Monoclinic WMoNb2 from first principles

This crystal was built from WMoAg2 (Pm; itself made from Mo by substitution) by replacing Ag by Nb.

The geometry is from PBEsol (VASP, 450 eV cutoff) under symmetry constraints. Values from the machine-learned potential PET-OMAD-S follow a separate relaxation.

Computing times, on virtual CPUs of a shared server
Method | k-points | One run
PBEsol (VASP) | 15×9×7 | 4.1 min on 1 CPU
PET-OMAD-S | n/a | 1.2 s on 1 CPU
One run is the wall time to compute the 4-atom cell from scratch, at fixed geometry with those k-points, plus any analysis of its bands, orbitals and charges, which differs between methods.

The cell's proportions changed by 34% as it relaxed. The plasma energy is the unscreened one, from the bands' slopes on the Fermi surface, which was sampled on a fine grid of its own, and not on the k-mesh. It is not the plasmon's energy, which is shifted by transitions between bands. Among metals that have been measured, Drude fits to optical data mostly come within 10% of such values for simple and noble metals. They are up to about 40% lower for transition metals and their compounds, and lower still for strongly correlated ones. The mean over directions is a root mean square. Spin-orbit coupling can matter with W: in tests on metals with 5d elements, it lowered the plasma energy by 5% typically and 17% at most. The product ρλ of resistivity and mean free path follows from the Fermi surface alone, which was sampled on a fine grid of its own, and not on the k-mesh. It assumes one mean free path λ for all electrons, and gives neither ρ nor λ by itself. The smaller it is, the less resistivity a thin film's or wire's surfaces add. As a guide to real films it is rough: among metals that have been measured, fits to resistivity against thickness match it for some, and are larger for most, at times tenfold. The mean over directions is a harmonic one. Spin-orbit coupling can matter with W: in tests on W and Pt, it raised ρλ by 10 to 25%.

The crystal is monoclinic (Pm). Its primitive cell in extended XYZ format, in Å:
4
Lattice="2.7741 0 -0.0015 0 4.5219 0 -0.9337 0 5.2142" pbc="T T T"
Mo 1.848 2.261 1.32
Nb 2.764 0 0.011
Nb -0.008 2.261 3.897
W 0.931 0 2.59

Property | Method and value
Formation energy (eV/atom) | PBEsol gives −0.075, PET-OMAD-S gives −0.045
Volume per atom (Å³) | PBEsol gives 16.35, PET-OMAD-S gives 16.42
Drude plasma energy (mean over directions), in eV | PBEsol gives 7.83
Resistivity times mean free path, ρλ (mean over directions), in 10⁻¹⁶ Ω m² | PBEsol gives 6.80

It has no band gap in PBEsol.

At 0 K, PET-OMAD-S finds no imaginary vibration in a supercell of 64 atoms.